Relaxed structures: GeSiO4

One point defect at a time was put into GeSiO4: Si vacancy; Ge vacancy. The perfect cell has 30 atoms. Its lattice was held, and the atoms relaxed.

GeSiO4 (I-4), relaxed in PBE (CP2K):
{"group": "I-4", "cell": {"a": 5.021, "c": 7.474}, "sites": [["Ge", "2d", 0, 0.5, 0.75], ["O", "8g", 0.1329, 0.7615, 0.8799], ["Si", "2a", 0, 0, 0]]}

A neutral Si vacancy in GeSiO4 (I-4), 30-atom cell, relaxed in r2SCAN (VASP):
{"group": "I-4", "cell": {"a": 11.11, "c": 7.455}, "sites": [["Ge", "2d", 0, 0.5, 0.75], ["Ge", "8g", 0.0721, 0.8189, 0.245], ["O", "8g", 0.0216, 0.063, 0.7996], ["O", "8g", 0.0255, 0.3724, 0.6205], ["O", "8g", 0.0598, 0.2364, 0.3366], ["O", "8g", 0.1027, 0.7281, 0.0599], ["O", "8g", 0.1945, 0.1993, 0.6213], ["Si", "8g", 0.1265, 0.3013, 0.5044]]}

A neutral Si vacancy in GeSiO4 (I-4), 30-atom cell, relaxed in PBEsol (Quantum ESPRESSO):
{"group": "I-4", "cell": {"a": 11.138, "c": 7.441}, "sites": [["Ge", "2d", 0, 0.5, 0.75], ["Ge", "8g", 0.0724, 0.1811, 0.2457], ["O", "8g", 0.0212, 0.9374, 0.798], ["O", "8g", 0.0233, 0.6283, 0.62], ["O", "8g", 0.0608, 0.7652, 0.3364], ["O", "8g", 0.1006, 0.2728, 0.0592], ["O", "8g", 0.1964, 0.7987, 0.6235], ["Si", "8g", 0.1263, 0.6983, 0.5046]]}

A neutral Si vacancy in GeSiO4 (I-4), 30-atom cell, relaxed in PBE (CP2K):
{"group": "I-4", "cell": {"a": 11.227, "c": 7.474}, "sites": [["Ge", "2d", 0, 0.5, 0.75], ["Ge", "8g", 0.0734, 0.1817, 0.2468], ["O", "8g", 0.0208, 0.9364, 0.7975], ["O", "8g", 0.0214, 0.6292, 0.6195], ["O", "8g", 0.0611, 0.7674, 0.3391], ["O", "8g", 0.0985, 0.2759, 0.0599], ["O", "8g", 0.1982, 0.7955, 0.6257], ["Si", "8g", 0.1256, 0.6977, 0.5051]]}

A neutral Ge vacancy in GeSiO4 (I-4), 30-atom cell, relaxed in r2SCAN (VASP):
{"group": "I-4", "cell": {"a": 11.11, "c": 7.455}, "sites": [["Ge", "8g", 0.1299, 0.8008, 0.7675], ["O", "8g", 0.0248, 0.5616, 0.0433], ["O", "8g", 0.0264, 0.7806, 0.942], ["O", "8g", 0.0801, 0.9103, 0.6213], ["O", "8g", 0.1394, 0.6592, 0.6682], ["O", "8g", 0.1518, 0.2712, 0.1569], ["Si", "2b", 0, 0, 0.5], ["Si", "8g", 0.0697, 0.3249, 0.9938]]}

A neutral Ge vacancy in GeSiO4 (I-4), 30-atom cell, relaxed in PBEsol (Quantum ESPRESSO):
{"group": "I-4", "cell": {"a": 11.138, "c": 7.441}, "sites": [["Ge", "8g", 0.1295, 0.1988, 0.2687], ["O", "8g", 0.0244, 0.4386, 0.5426], ["O", "8g", 0.0249, 0.2179, 0.4433], ["O", "8g", 0.0834, 0.0874, 0.1216], ["O", "8g", 0.1373, 0.3412, 0.1712], ["O", "8g", 0.1541, 0.728, 0.6558], ["Si", "2a", 0, 0, 0], ["Si", "8g", 0.0705, 0.6747, 0.4927]]}

A neutral Ge vacancy in GeSiO4 (I-4), 30-atom cell, relaxed in PBE (CP2K):
{"group": "I-4", "cell": {"a": 11.227, "c": 7.474}, "sites": [["Ge", "8g", 0.1285, 0.6979, 0.5185], ["O", "8g", 0.022, 0.7171, 0.6926], ["O", "8g", 0.0244, 0.9376, 0.7938], ["O", "8g", 0.0834, 0.4125, 0.1288], ["O", "8g", 0.1343, 0.8411, 0.421], ["O", "8g", 0.1562, 0.2278, 0.9042], ["Si", "2c", 0, 0.5, 0.25], ["Si", "8g", 0.0716, 0.1742, 0.7425]]}
